Relaxed structures from a DFT study of K on Zn's site in ZnO (P63mc)

They can include metastable forms and reference structures, such as a clean host or a free molecule. Learned potentials proposed many of the starting structures, and made any amorphous part.

A periodic cell (KO36Zn35, charge -1), relaxed in r2SCAN:
72
Lattice="9.7064 0 0 4.8532 8.406 0 0 0 10.4233" pbc="T T T"
K 9.731 1.88 0.161
O 3.219 1.858 1.962
O 6.479 1.859 1.964
O 4.85 4.667 1.971
O 8.093 4.653 1.967
O 11.311 4.654 1.966
O 6.463 7.481 1.967
O 9.702 7.463 1.951
O 12.94 7.48 1.965
Zn 4.847 0.922 2.568
O 9.702 1.861 2.605
Zn 3.227 3.726 2.585
Zn 6.467 3.726 2.588
Zn 4.846 6.537 2.587
Zn 8.083 6.531 2.572
Zn 11.317 6.531 2.573
Zn 1.665 0.899 2.713
Zn 8.032 0.901 2.707
Zn 9.701 3.786 2.71
O 4.865 0.93 4.538
O 8.108 6.548 4.543
O 11.329 6.549 4.543
O 3.262 3.751 4.555
O 6.47 3.751 4.558
O 4.865 6.534 4.557
O 1.697 0.905 4.685
O 8.034 0.904 4.681
O 9.72 3.819 4.683
Zn 9.718 1.875 5.08
Zn 3.292 1.896 5.215
Zn 6.444 1.895 5.214
Zn 4.867 4.682 5.226
Zn 8.068 4.703 5.218
Zn 11.375 4.702 5.216
Zn 6.49 7.437 5.216
Zn 12.951 7.438 5.216
Zn 9.721 7.48 5.202
O 9.703 1.864 7.114
O 3.27 1.889 7.165
O 6.431 1.885 7.165
O 4.852 4.666 7.194
O 8.046 4.681 7.169
O 11.362 4.681 7.167
O 6.463 7.425 7.167
O 12.942 7.423 7.167
O 9.703 7.465 7.173
Zn 1.618 0.925 7.729
Zn 8.079 0.922 7.729
Zn 9.703 3.736 7.731
Zn 4.847 0.923 7.843
Zn 3.232 3.728 7.837
Zn 6.467 3.725 7.835
Zn 4.848 6.534 7.836
Zn 8.085 6.532 7.844
Zn 11.316 6.53 7.843
O 1.905 0.782 9.615
O 7.849 0.791 9.622
O 9.722 4.066 9.616
O 4.873 0.936 9.8
O 3.257 3.744 9.813
O 6.482 3.741 9.81
O 4.866 6.544 9.812
O 8.101 6.545 9.801
O 11.34 6.548 9.8
Zn 3.261 1.859 10.396
Zn 6.486 1.858 10.397
Zn 4.871 4.678 10.417
Zn 8.11 4.69 10.401
Zn 11.334 4.692 10.399
Zn 6.501 7.48 10.402
Zn 9.721 7.475 10.383
Zn 12.943 7.482 10.4

A periodic cell (KO36Zn35, charge +1), relaxed in r2SCAN:
72
Lattice="9.7064 0 0 4.8532 8.406 0 0 0 10.4233" pbc="T T T"
Zn 4.865 4.532 0.035
Zn 13.11 7.386 0.019
Zn 6.334 7.465 0.005
Zn 3.331 1.956 0.11
Zn 6.211 1.962 0.123
K 9.283 2.418 0.355
O 8.102 4.671 1.915
O 11.339 4.666 1.925
O 3.216 1.806 1.996
O 6.518 1.801 1.989
O 4.867 4.567 1.994
O 6.438 7.47 1.956
O 9.715 7.478 1.96
O 12.997 7.472 1.964
Zn 3.201 3.71 2.634
Zn 6.531 3.712 2.633
Zn 4.866 6.453 2.608
Zn 8.082 6.549 2.57
Zn 11.342 6.544 2.56
Zn 1.615 0.872 2.717
Zn 4.856 0.889 2.695
O 9.711 1.926 2.684
Zn 8.097 0.856 2.766
Zn 9.726 3.896 2.766
O 8.087 6.556 4.526
O 11.33 6.551 4.515
O 4.86 0.937 4.638
O 3.243 3.706 4.587
O 6.491 3.692 4.585
O 4.872 6.46 4.561
O 1.681 0.892 4.689
O 8.04 0.866 4.727
O 9.718 3.903 4.694
Zn 9.713 1.94 4.984
Zn 4.871 4.614 5.234
Zn 8.046 4.725 5.232
Zn 11.391 4.726 5.239
Zn 6.463 7.426 5.203
Zn 9.713 7.438 5.196
Zn 12.968 7.379 5.202
Zn 3.246 1.867 5.278
Zn 6.47 1.859 5.292
O 9.703 2.014 7.008
O 4.862 4.574 7.204
O 8.005 4.727 7.177
O 11.394 4.711 7.181
O 6.424 7.437 7.161
O 9.707 7.448 7.171
O 12.968 7.385 7.154
O 3.199 1.821 7.278
O 6.51 1.803 7.295
Zn 8.221 0.886 7.544
Zn 1.494 0.928 7.607
Zn 9.696 3.831 7.715
Zn 4.844 0.888 7.783
Zn 3.214 3.711 7.815
Zn 6.498 3.697 7.823
Zn 4.856 6.456 7.818
Zn 11.326 6.547 7.831
Zn 8.065 6.572 7.806
O 8.982 0.507 9.403
O 0.79 0.683 9.523
O 9.694 4.447 9.537
O 4.795 0.955 9.784
O 3.17 3.697 9.813
O 6.573 3.675 9.825
O 4.899 6.303 9.787
O 8.006 6.808 9.773
O 11.424 6.759 9.799
Zn 11.349 4.843 10.375
Zn 8.035 4.941 10.364
Zn 9.721 7.468 10.416

A periodic cell (KO36Zn35, atomic moments summing to 0.9 μB), relaxed in r2SCAN:
72
Lattice="9.7064 0 0 4.8532 8.406 0 0 0 10.4233" pbc="T T T"
Zn 4.87 4.687 0.005
K 9.697 1.887 0.138
O 3.212 1.867 1.971
O 6.468 1.864 1.97
O 4.846 4.676 1.975
O 8.09 4.663 1.971
O 11.306 4.663 1.973
O 6.455 7.491 1.971
O 9.695 7.474 1.953
O 12.932 7.487 1.968
Zn 4.836 0.93 2.587
O 9.689 1.871 2.575
Zn 3.225 3.737 2.594
Zn 6.464 3.735 2.594
Zn 4.841 6.546 2.598
Zn 8.075 6.541 2.581
Zn 11.308 6.54 2.584
Zn 1.646 0.913 2.71
Zn 8.027 0.908 2.715
Zn 9.693 3.79 2.717
O 4.859 0.937 4.556
O 3.258 3.757 4.563
O 6.467 3.755 4.564
O 4.859 6.541 4.567
O 8.098 6.555 4.552
O 11.323 6.555 4.553
O 1.681 0.918 4.688
O 8.034 0.912 4.692
O 9.715 3.816 4.694
Zn 9.712 1.88 5.107
Zn 3.278 1.902 5.215
Zn 6.44 1.902 5.215
Zn 4.864 4.686 5.224
Zn 8.062 4.707 5.22
Zn 11.369 4.705 5.215
Zn 6.481 7.449 5.218
Zn 12.944 7.443 5.219
Zn 9.711 7.481 5.203
O 3.259 1.893 7.172
O 6.426 1.891 7.173
O 9.689 1.863 7.153
O 4.849 4.67 7.199
O 8.044 4.684 7.176
O 11.359 4.684 7.172
O 6.459 7.435 7.175
O 12.936 7.43 7.177
O 9.698 7.468 7.181
Zn 1.62 0.93 7.739
Zn 8.06 0.923 7.737
Zn 9.703 3.75 7.737
Zn 4.841 0.927 7.83
Zn 3.233 3.736 7.839
Zn 6.464 3.735 7.838
Zn 4.848 6.536 7.833
Zn 8.08 6.537 7.841
Zn 11.312 6.533 7.836
O 1.901 0.795 9.632
O 7.802 0.778 9.632
O 9.723 4.085 9.625
O 4.853 0.938 9.793
O 6.481 3.741 9.817
O 3.252 3.752 9.816
O 4.857 6.554 9.813
O 8.091 6.554 9.801
O 11.326 6.551 9.799
Zn 3.258 1.873 10.415
Zn 6.452 1.865 10.416
Zn 8.102 4.702 10.41
Zn 11.339 4.697 10.418
Zn 6.492 7.485 10.411
Zn 9.708 7.478 10.393
Zn 12.93 7.471 10.413

A periodic cell (KO70Zn69, charge -1), relaxed in r2SCAN:
140
Lattice="9.7064 5.604 -5.2116 3.2355 11.208 5.2116 11.3242 -2.802 5.2116" pbc="T T T"
O 8.079 4.67 -3.235
O 11.323 4.678 -3.232
Zn 6.469 3.725 -2.603
Zn 9.705 3.758 -2.608
O 9.699 7.467 -2.639
Zn 8.028 6.504 -2.508
Zn 11.372 6.513 -2.516
O 19.074 3.538 -0.766
O 6.469 3.724 -0.624
O 9.694 3.745 -0.631
O 12.907 3.727 -0.643
O 16.084 3.729 -0.637
O 14.575 6.541 -0.626
O 12.946 9.341 -0.629
O 11.336 12.152 -0.627
O 8.017 6.498 -0.525
O 11.392 6.503 -0.529
O 9.71 9.415 -0.529
Zn 9.704 7.47 -0.151
Zn 3.314 1.861 0.004
Zn 6.532 1.869 0.029
Zn 9.732 1.877 -0.015
Zn 12.965 1.866 -0.015
Zn 8.078 4.638 0.049
Zn 11.309 4.644 0.045
Zn 17.72 4.642 -0.008
Zn 4.865 4.676 0.002
Zn 14.501 4.675 0.006
Zn 12.976 7.487 0.026
Zn 16.197 7.459 0.008
Zn 8.059 10.274 0.046
Zn 11.355 10.294 0.026
Zn 14.552 10.267 0.023
Zn 12.942 13.096 0.008
Zn 6.437 7.48 0.051
O 9.689 1.874 1.947
O 12.982 1.883 1.947
O 9.705 7.472 1.903
O 4.847 -0.938 1.967
O 3.241 1.863 1.988
O 6.484 1.867 2.006
O 16.189 1.874 1.975
O 11.322 4.648 2.014
O 1.618 4.675 1.987
O 4.852 4.667 1.985
O 8.083 4.655 2.017
O 14.552 4.672 1.979
O 17.79 4.662 1.977
O 6.454 7.476 2.019
O 12.956 7.48 2.002
O 16.193 7.473 1.986
O 19.419 7.466 1.98
O 8.069 10.284 2.016
O 11.337 10.282 2.002
O 14.558 10.274 1.995
O 17.787 10.28 1.986
O 9.703 13.068 1.98
O 12.949 13.09 1.986
O 16.179 13.066 1.986
Zn 4.865 0.922 2.604
Zn 8.109 0.919 2.617
Zn 14.57 0.939 2.613
Zn 11.338 0.966 2.577
Zn 3.23 3.73 2.599
Zn 6.462 3.732 2.632
Zn 9.706 3.714 2.638
Zn 12.945 3.724 2.64
Zn 16.166 3.739 2.608
Zn 4.847 6.528 2.632
Zn 8.107 6.549 2.573
Zn 11.305 6.544 2.564
Zn 14.571 6.534 2.603
Zn 17.812 6.526 2.606
Zn 9.703 9.32 2.566
Zn 12.943 9.341 2.631
Zn 16.179 9.341 2.617
Zn 19.406 9.339 2.596
Zn 6.451 9.352 2.638
Zn 14.561 12.144 2.617
Zn 8.079 12.151 2.641
Zn 11.325 12.154 2.603
Zn 17.812 12.152 2.597
Zn 16.175 14.939 2.595
Zn 21.033 6.592 2.695
O 11.342 1.322 4.452
O 5.195 11.964 4.454
O 8.104 0.923 4.598
O 14.571 0.939 4.597
O 6.458 3.73 4.608
O 16.167 3.738 4.587
O 9.67 3.797 4.602
O 12.988 3.818 4.603
O 4.843 6.527 4.608
O 8.098 6.543 4.563
O 11.323 6.544 4.551
O 17.797 6.524 4.583
O 14.583 6.565 4.572
O 6.507 9.278 4.602
O 9.712 9.335 4.553
O 12.951 9.344 4.602
O 19.388 9.314 4.57
O 3.235 9.354 4.598
O 16.178 9.358 4.591
O 8.184 12.141 4.604
O 11.36 12.148 4.572
O 14.576 12.134 4.591
O 17.806 12.147 4.565
O 20.98 12.061 4.574
Zn 9.7 1.921 5.211
Zn 12.976 1.939 5.215
Zn 8.062 4.698 5.22
Zn 11.322 4.674 5.194
Zn 14.592 4.721 5.239
Zn 6.482 7.435 5.22
Zn 9.714 7.476 5.193
Zn 12.942 7.461 5.184
Zn 16.197 7.49 5.198
Zn 4.896 10.241 5.21
Zn 21.008 10.218 5.218
Zn 8.093 10.27 5.195
Zn 11.316 10.278 5.184
Zn 14.56 10.274 5.241
Zn 17.805 10.294 5.197
Zn 22.588 13.023 5.204
Zn 19.425 13.08 5.202
K 11.32 -0.935 5.323
O 12.941 7.438 7.149
O 11.297 10.289 7.149
O 11.317 4.663 7.178
O 14.567 4.678 7.216
O 9.716 7.476 7.172
O 16.172 7.454 7.16
O 14.56 10.275 7.225
O 17.827 10.3 7.159
Zn 12.938 3.749 7.814
Zn 11.328 6.536 7.816
Zn 14.556 6.558 7.829
Zn 9.71 9.341 7.817
Zn 12.91 9.319 7.781
Zn 16.211 9.336 7.79

A periodic cell (KO36Zn35, net moment 1 μB), relaxed in HSE06:
72
Lattice="9.7064 0 0 4.8532 8.406 0 0 0 10.4233" pbc="T T T"
K 9.608 1.798 0.047
Zn 6.362 1.93 0.038
Zn 4.877 4.702 0.007
Zn 8.117 4.703 0.003
Zn 12.918 7.365 0.035
Zn 6.514 7.488 0.001
O 3.246 1.879 1.978
O 6.489 1.873 1.985
O 4.868 4.688 1.977
O 8.103 4.672 1.987
O 11.33 4.683 1.978
O 6.475 7.495 1.985
O 9.709 7.481 1.966
O 12.947 7.499 1.984
O 9.711 1.875 2.477
Zn 4.854 0.934 2.599
Zn 3.244 3.75 2.59
Zn 6.484 3.753 2.607
Zn 8.09 6.545 2.591
Zn 11.319 6.547 2.6
Zn 4.868 6.556 2.605
Zn 1.661 0.931 2.693
Zn 8.063 0.927 2.726
Zn 9.72 3.783 2.691
O 4.853 0.933 4.566
O 3.25 3.754 4.562
O 6.463 3.75 4.576
O 4.854 6.538 4.574
O 8.091 6.547 4.561
O 11.317 6.549 4.567
O 1.664 0.919 4.679
O 8.042 0.916 4.703
O 9.71 3.793 4.677
Zn 9.714 1.88 5.121
Zn 3.263 1.9 5.208
Zn 6.431 1.898 5.215
Zn 4.854 4.68 5.219
Zn 8.067 4.697 5.217
Zn 11.356 4.691 5.211
Zn 12.941 7.435 5.215
Zn 6.477 7.45 5.219
Zn 9.699 7.476 5.202
O 3.258 1.909 7.166
O 6.424 1.897 7.182
O 9.681 1.859 7.208
O 4.854 4.683 7.199
O 8.055 4.688 7.175
O 11.359 4.681 7.169
O 6.463 7.447 7.175
O 12.934 7.433 7.183
O 9.697 7.476 7.18
Zn 8.044 0.92 7.629
Zn 1.643 0.933 7.75
Zn 4.823 0.933 7.804
Zn 3.239 3.749 7.834
Zn 6.469 3.755 7.82
Zn 9.707 3.767 7.755
Zn 4.859 6.546 7.821
Zn 8.081 6.542 7.829
Zn 11.299 6.526 7.808
O 7.671 0.712 9.62
O 1.909 0.807 9.654
O 9.726 4.039 9.659
O 4.876 0.925 9.789
O 6.488 3.746 9.813
O 3.269 3.765 9.818
O 8.088 6.541 9.796
O 4.859 6.577 9.815
O 11.316 6.564 9.79
Zn 3.254 1.888 10.421
Zn 11.331 4.682 10.418
Zn 9.68 7.461 10.411

A periodic cell (KO36Zn35, charge -1), relaxed in HSE06:
72
Lattice="9.7064 0 0 4.8532 8.406 0 0 0 10.4233" pbc="T T T"
K 9.725 1.88 0.162
O 3.223 1.862 1.968
O 6.488 1.862 1.97
O 4.857 4.67 1.973
O 8.102 4.658 1.97
O 11.316 4.658 1.968
O 6.471 7.485 1.971
O 9.709 7.47 1.957
O 12.947 7.485 1.971
Zn 4.854 0.93 2.57
O 9.709 1.867 2.594
Zn 3.233 3.731 2.583
Zn 6.477 3.731 2.586
Zn 4.854 6.542 2.585
Zn 8.091 6.536 2.571
Zn 11.325 6.535 2.571
Zn 1.665 0.906 2.712
Zn 8.046 0.906 2.71
Zn 9.708 3.788 2.711
O 4.859 0.929 4.544
O 8.099 6.543 4.545
O 11.325 6.543 4.545
O 3.254 3.745 4.557
O 6.467 3.743 4.559
O 4.859 6.529 4.559
O 1.69 0.901 4.684
O 8.028 0.898 4.684
O 9.714 3.814 4.683
Zn 9.712 1.87 5.081
Zn 3.28 1.889 5.216
Zn 6.441 1.887 5.217
Zn 4.861 4.674 5.218
Zn 8.065 4.696 5.216
Zn 11.365 4.695 5.215
Zn 6.482 7.437 5.216
Zn 12.945 7.436 5.217
Zn 9.713 7.475 5.198
O 9.709 1.867 7.123
O 3.277 1.895 7.166
O 6.436 1.892 7.168
O 4.857 4.67 7.19
O 8.05 4.686 7.166
O 11.371 4.686 7.165
O 6.469 7.425 7.166
O 12.948 7.426 7.168
O 9.709 7.469 7.173
Zn 1.629 0.927 7.728
Zn 8.081 0.926 7.732
Zn 9.709 3.744 7.73
Zn 4.853 0.928 7.839
Zn 3.239 3.734 7.831
Zn 6.473 3.733 7.83
Zn 4.855 6.537 7.831
Zn 8.092 6.536 7.84
Zn 11.322 6.535 7.839
O 1.894 0.785 9.619
O 7.845 0.791 9.629
O 9.716 4.048 9.62
O 4.864 0.931 9.799
O 3.248 3.74 9.811
O 6.476 3.738 9.81
O 4.861 6.537 9.811
O 8.097 6.54 9.799
O 11.332 6.544 9.799
Zn 3.257 1.853 10.395
Zn 6.471 1.852 10.397
Zn 4.863 4.673 10.418
Zn 8.107 4.689 10.397
Zn 11.325 4.692 10.395
Zn 6.5 7.476 10.398
Zn 9.714 7.471 10.386
Zn 12.931 7.477 10.398

A periodic cell (KO36Zn35, net moment 1 μB), relaxed in HSE06:
72
Lattice="9.7064 0 0 4.8532 8.406 0 0 0 10.4233" pbc="T T T"
Zn 6.409 1.895 0.012
Zn 4.881 4.693 -0.001
Zn 12.923 7.407 0.006
K 9.665 1.817 0.071
O 3.245 1.873 1.972
O 6.495 1.866 1.972
O 4.873 4.683 1.968
O 8.114 4.665 1.975
O 11.334 4.672 1.973
O 6.483 7.496 1.972
O 9.717 7.476 1.951
O 12.953 7.496 1.968
O 9.717 1.871 2.5
Zn 4.862 0.929 2.594
Zn 3.252 3.746 2.592
Zn 6.489 3.744 2.596
Zn 8.099 6.54 2.586
Zn 11.328 6.543 2.591
Zn 4.869 6.552 2.596
Zn 1.67 0.923 2.707
Zn 8.064 0.919 2.723
Zn 9.724 3.781 2.703
O 4.866 0.931 4.559
O 6.475 3.747 4.566
O 3.262 3.75 4.562
O 4.865 6.538 4.566
O 8.102 6.543 4.555
O 11.331 6.548 4.558
O 1.68 0.916 4.687
O 8.049 0.91 4.696
O 9.723 3.794 4.685
Zn 9.72 1.874 5.114
Zn 3.28 1.895 5.206
Zn 6.446 1.894 5.209
Zn 4.869 4.68 5.213
Zn 8.077 4.694 5.211
Zn 11.369 4.693 5.207
Zn 6.488 7.446 5.212
Zn 12.951 7.436 5.212
Zn 9.714 7.473 5.195
O 3.269 1.899 7.167
O 6.435 1.892 7.176
O 9.695 1.852 7.19
O 4.864 4.676 7.192
O 8.064 4.679 7.17
O 11.368 4.675 7.166
O 6.474 7.438 7.171
O 12.945 7.426 7.178
O 9.708 7.468 7.176
Zn 1.65 0.925 7.733
Zn 8.055 0.914 7.669
Zn 9.717 3.757 7.743
Zn 4.842 0.926 7.801
Zn 3.25 3.744 7.825
Zn 6.477 3.745 7.818
Zn 4.865 6.539 7.816
Zn 8.091 6.531 7.823
Zn 11.315 6.522 7.809
O 7.725 0.734 9.617
O 1.932 0.792 9.64
O 9.733 4.036 9.647
O 4.871 0.918 9.783
O 6.49 3.735 9.808
O 3.269 3.752 9.81
O 8.098 6.534 9.79
O 11.322 6.544 9.786
O 4.864 6.568 9.808
Zn 3.271 1.884 10.42
Zn 8.117 4.691 10.415
Zn 11.342 4.677 10.416
Zn 6.518 7.47 10.414
Zn 9.696 7.453 10.398

A periodic cell (KO36Zn35, charge +1), relaxed in HSE06:
72
Lattice="9.7064 0 0 4.8532 8.406 0 0 0 10.4233" pbc="T T T"
Zn 4.865 4.552 0.028
Zn 6.335 7.448 0.011
Zn 13.106 7.369 0.01
Zn 9.72 7.471 0.005
Zn 3.333 1.978 0.105
Zn 6.19 1.982 0.124
K 9.243 2.382 0.361
O 8.102 4.677 1.926
O 11.342 4.675 1.937
O 3.214 1.82 1.988
O 6.517 1.81 1.98
O 4.87 4.577 1.989
O 6.446 7.478 1.962
O 9.715 7.477 1.972
O 12.997 7.474 1.959
Zn 3.208 3.721 2.64
Zn 6.53 3.719 2.638
Zn 4.873 6.465 2.605
Zn 8.082 6.552 2.587
Zn 11.348 6.55 2.57
Zn 1.616 0.886 2.721
Zn 4.855 0.898 2.679
O 9.706 1.919 2.672
Zn 8.091 0.857 2.769
Zn 9.732 3.885 2.757
O 11.332 6.549 4.527
O 8.092 6.553 4.544
O 4.864 0.937 4.624
O 3.242 3.699 4.592
O 6.49 3.693 4.589
O 4.868 6.467 4.557
O 1.685 0.883 4.691
O 8.044 0.876 4.724
O 9.716 3.891 4.686
Zn 9.725 1.934 4.984
Zn 4.868 4.617 5.22
Zn 8.049 4.716 5.234
Zn 11.384 4.716 5.232
Zn 6.464 7.417 5.209
Zn 9.718 7.444 5.2
Zn 12.963 7.39 5.196
Zn 3.25 1.856 5.277
Zn 6.468 1.857 5.286
O 9.709 2.009 7.01
O 12.964 7.395 7.146
O 4.864 4.578 7.192
O 8.011 4.727 7.179
O 11.398 4.716 7.175
O 6.427 7.438 7.167
O 9.708 7.457 7.181
O 3.199 1.82 7.278
O 6.509 1.807 7.291
Zn 8.223 0.892 7.536
Zn 1.491 0.927 7.607
Zn 9.706 3.835 7.709
Zn 4.846 0.899 7.792
Zn 3.22 3.712 7.806
Zn 6.498 3.702 7.818
Zn 4.85 6.459 7.803
Zn 8.068 6.573 7.81
Zn 11.33 6.553 7.829
O 9.011 0.495 9.4
O 0.761 0.669 9.53
O 9.693 4.39 9.551
O 4.79 0.959 9.798
O 3.178 3.71 9.806
O 6.562 3.683 9.823
O 4.898 6.31 9.776
O 11.414 6.742 9.803
O 8.012 6.788 9.783
Zn 11.334 4.825 10.38
Zn 8.047 4.925 10.366

A periodic cell (KO36Zn35, charge +1), relaxed in DD-RSH-CAM:
72
Lattice="9.7064 0 0 4.8532 8.406 0 0 0 10.4233" pbc="T T T"
Zn 4.865 4.568 0.03
Zn 6.337 7.429 0.008
Zn 13.1 7.362 0.006
Zn 9.715 7.477 0.006
Zn 3.337 1.984 0.107
Zn 6.198 1.99 0.128
K 9.261 2.347 0.361
O 8.103 4.677 1.931
O 11.338 4.677 1.944
O 3.214 1.83 1.991
O 6.513 1.818 1.986
O 4.87 4.591 1.992
O 6.448 7.481 1.963
O 9.714 7.481 1.975
O 12.992 7.479 1.959
Zn 3.212 3.729 2.639
Zn 6.525 3.725 2.638
Zn 4.87 6.479 2.609
Zn 8.084 6.553 2.587
Zn 11.345 6.551 2.572
Zn 1.621 0.889 2.729
Zn 4.852 0.902 2.675
O 9.708 1.915 2.675
Zn 8.089 0.864 2.773
Zn 9.729 3.875 2.754
O 11.331 6.548 4.53
O 8.094 6.55 4.546
O 4.864 0.936 4.623
O 3.242 3.701 4.593
O 6.487 3.698 4.591
O 4.867 6.472 4.561
O 1.685 0.886 4.694
O 8.04 0.877 4.725
O 9.717 3.887 4.683
Zn 9.721 1.932 4.977
Zn 4.866 4.621 5.22
Zn 8.054 4.713 5.233
Zn 11.379 4.714 5.231
Zn 6.468 7.417 5.206
Zn 9.717 7.447 5.204
Zn 12.959 7.392 5.196
Zn 3.253 1.857 5.275
Zn 6.465 1.86 5.282
O 9.708 2.004 7.002
O 12.963 7.398 7.143
O 4.862 4.584 7.194
O 8.015 4.727 7.178
O 11.395 4.718 7.175
O 6.431 7.436 7.162
O 9.707 7.462 7.188
O 3.199 1.824 7.276
O 6.506 1.812 7.286
Zn 8.224 0.893 7.521
Zn 1.486 0.924 7.588
Zn 9.707 3.84 7.7
Zn 4.845 0.905 7.8
Zn 3.22 3.715 7.807
Zn 6.497 3.707 7.816
Zn 4.851 6.466 7.801
Zn 8.068 6.573 7.812
Zn 11.332 6.555 7.827
O 9.022 0.486 9.389
O 0.753 0.647 9.515
O 9.698 4.35 9.559
O 4.796 0.966 9.809
O 3.189 3.716 9.81
O 6.55 3.691 9.825
O 4.891 6.32 9.776
O 11.407 6.73 9.805
O 8.015 6.766 9.788
Zn 11.333 4.818 10.381
Zn 8.059 4.902 10.366

A periodic cell (KO36Zn35, charge -1), relaxed in DD-RSH-CAM:
72
Lattice="9.7064 0 0 4.8532 8.406 0 0 0 10.4233" pbc="T T T"
K 9.723 1.878 0.154
O 3.224 1.861 1.971
O 6.489 1.862 1.972
O 4.858 4.67 1.973
O 8.104 4.659 1.972
O 11.316 4.659 1.971
O 6.473 7.487 1.973
O 9.71 7.471 1.961
O 12.947 7.486 1.973
Zn 4.856 0.931 2.572
O 9.709 1.868 2.587
Zn 3.234 3.732 2.583
Zn 6.479 3.731 2.585
Zn 4.856 6.544 2.585
Zn 8.093 6.537 2.573
Zn 11.326 6.537 2.573
Zn 1.662 0.909 2.714
Zn 8.05 0.909 2.714
Zn 9.709 3.785 2.715
O 4.859 0.931 4.548
O 8.096 6.541 4.548
O 11.326 6.541 4.548
O 3.252 3.743 4.559
O 6.467 3.742 4.561
O 4.858 6.529 4.561
O 1.688 0.9 4.683
O 8.029 0.898 4.684
O 9.713 3.812 4.683
Zn 9.711 1.87 5.075
Zn 3.275 1.885 5.216
Zn 6.444 1.884 5.217
Zn 4.86 4.673 5.213
Zn 8.066 4.693 5.216
Zn 11.36 4.693 5.215
Zn 6.481 7.439 5.216
Zn 12.943 7.439 5.217
Zn 9.712 7.474 5.196
O 9.711 1.867 7.125
O 3.279 1.896 7.165
O 6.437 1.893 7.167
O 4.858 4.67 7.187
O 8.05 4.688 7.165
O 11.372 4.688 7.164
O 6.47 7.425 7.165
O 12.949 7.426 7.167
O 9.71 7.47 7.174
Zn 1.635 0.925 7.728
Zn 8.079 0.925 7.733
Zn 9.71 3.75 7.729
Zn 4.855 0.929 7.838
Zn 3.241 3.736 7.828
Zn 6.473 3.735 7.828
Zn 4.856 6.537 7.828
Zn 8.093 6.536 7.839
Zn 11.324 6.535 7.838
O 1.887 0.788 9.624
O 7.848 0.793 9.633
O 9.715 4.039 9.625
O 4.862 0.929 9.799
O 3.245 3.739 9.811
O 6.476 3.738 9.81
O 4.86 6.537 9.811
O 8.098 6.54 9.8
O 11.329 6.544 9.799
Zn 3.259 1.849 10.393
Zn 6.465 1.849 10.395
Zn 4.862 4.672 10.416
Zn 8.107 4.693 10.394
Zn 11.322 4.695 10.393
Zn 6.503 7.474 10.394
Zn 9.713 7.471 10.388
Zn 12.926 7.474 10.395

A periodic cell (KO36Zn35, net moment 1 μB), relaxed in DD-RSH-CAM:
72
Lattice="9.7064 0 0 4.8532 8.406 0 0 0 10.4233" pbc="T T T"
K 9.583 1.784 0.054
Zn 6.327 1.948 0.058
Zn 12.938 7.302 0.057
O 3.253 1.875 1.968
O 6.5 1.869 1.994
O 4.877 4.682 1.968
O 8.114 4.671 1.979
O 11.341 4.677 1.969
O 6.487 7.489 1.978
O 9.725 7.48 1.964
O 12.959 7.494 1.993
O 9.717 1.871 2.477
Zn 4.855 0.93 2.599
Zn 3.251 3.742 2.585
Zn 6.497 3.757 2.607
Zn 4.886 6.547 2.606
Zn 8.105 6.545 2.587
Zn 11.324 6.536 2.598
Zn 1.67 0.927 2.684
Zn 8.074 0.923 2.741
Zn 9.729 3.779 2.682
O 4.864 0.931 4.563
O 3.263 3.75 4.561
O 6.478 3.752 4.572
O 4.872 6.533 4.572
O 8.108 6.546 4.558
O 11.328 6.545 4.564
O 1.683 0.915 4.662
O 8.055 0.913 4.719
O 9.723 3.797 4.662
Zn 9.742 1.886 5.109
Zn 3.275 1.894 5.21
Zn 6.434 1.901 5.203
Zn 4.867 4.676 5.219
Zn 8.085 4.697 5.215
Zn 11.366 4.687 5.21
Zn 12.953 7.421 5.203
Zn 6.494 7.452 5.214
Zn 9.714 7.475 5.205
O 3.274 1.901 7.168
O 6.438 1.893 7.171
O 9.716 1.869 7.167
O 4.867 4.676 7.198
O 8.07 4.685 7.171
O 11.373 4.68 7.168
O 6.478 7.442 7.171
O 12.949 7.426 7.171
O 9.717 7.475 7.183
Zn 8.076 0.924 7.529
Zn 1.655 0.926 7.749
Zn 4.841 0.93 7.816
Zn 3.251 3.742 7.829
Zn 6.485 3.748 7.814
Zn 9.721 3.764 7.752
Zn 4.873 6.54 7.815
Zn 8.097 6.539 7.825
Zn 11.317 6.523 7.816
O 7.69 0.703 9.59
O 1.864 0.808 9.654
O 9.723 3.998 9.658
O 4.871 0.929 9.79
O 6.5 3.743 9.807
O 3.273 3.754 9.812
O 8.109 6.544 9.79
O 11.331 6.548 9.79
O 4.876 6.559 9.807
Zn 3.24 1.867 10.403
Zn 4.885 4.687 10.418
Zn 8.13 4.708 10.415
Zn 11.326 4.667 10.403
Zn 6.529 7.481 10.415
Zn 9.707 7.469 10.405
